Tetragonal Ba3NiN2O from first principles

The starting structure is a calculated one, made by putting other elements into a structure from the Materials Project or the Crystallography Open Database and relaxing it with the learned potential PET-OMat.

Method
Structure relaxed by r2SCAN in the program VASP. Also run on that structure: the hybrid HSE06 (VASP) and LDA+U (GPAW; U = 6.2 eV on Ni 3d). Relaxed separately: PBEsol (VASP).

Computing times, on virtual CPUs of a shared Intel Xeon server
Method | k-points | One run
r2SCAN (VASP) | 9×9×4 | not given
r2SCAN (GPAW) | 9×9×4 | 11 min on 8 CPUs
PBEsol (VASP) | 9×9×4 | not given
LDA+U (GPAW) | 9×9×4 | 5.9 min on 6 CPUs
r2SCAN+SOC (VASP) | 9×9×4 | not given
HSE06 (VASP) | 8×8×4 | not given
One run is the wall time to compute the 7-atom cell from scratch, at fixed geometry with those k-points, plus any analysis of its bands, orbitals and charges, which differs between methods. HSE06 (VASP) takes its exact exchange from every second k-point along each axis.

The density of states is a broadened average over interpolated bands, and can be 20% or more from the value at the Fermi level itself. Bulk Ba3NiN2O was computed with parallel spins. At its relaxed geometry under PBEsol, one antiparallel start ends within 15 meV per magnetic atom, so the true order is left open. That test may not hold for r2SCAN, which finds much larger moments.

Structure
The crystal is tetragonal (P4/mmm). Its primitive cell in fractional coordinates:
a, b, c = 4.047, 4.047, 9.154 Å; α, β, γ = 90°, 90°, 90°
N 0 0 0.3093
N 0 0 0.6907
O 0.5 0.5 0
Ni 0 0 0.5
Ba 0 0 0
Ba 0.5 0.5 0.2942
Ba 0.5 0.5 0.7058

Stability
At 0 K, the machine-learned potential SevenNet-l3i5 finds no imaginary vibration in a supercell of 28 atoms.

Properties
Property | r2SCAN | HSE06 | PBEsol | LDA+U
Band gap (eV) | 0.47 | 1.48 | 0.00 | 0.31
Formation energy (eV/atom) | −1.259 | n/a | −1.123 | n/a
Spin moment per atom (μB) | 0.29 | 0.29 | 0.25 | 0.29
Volume per atom (Å³) | 21.42 | n/a | 20.62 | n/a
Density of states at E_F (states/eV per atom) | n/a | n/a | 0.34 | n/a

In r2SCAN the valence edge is mainly N p and Ni d; the conduction edge is mainly Ni d. PBEsol+DMFT in the program w2dynamics has no result, as its Monte Carlo chains stayed in different states.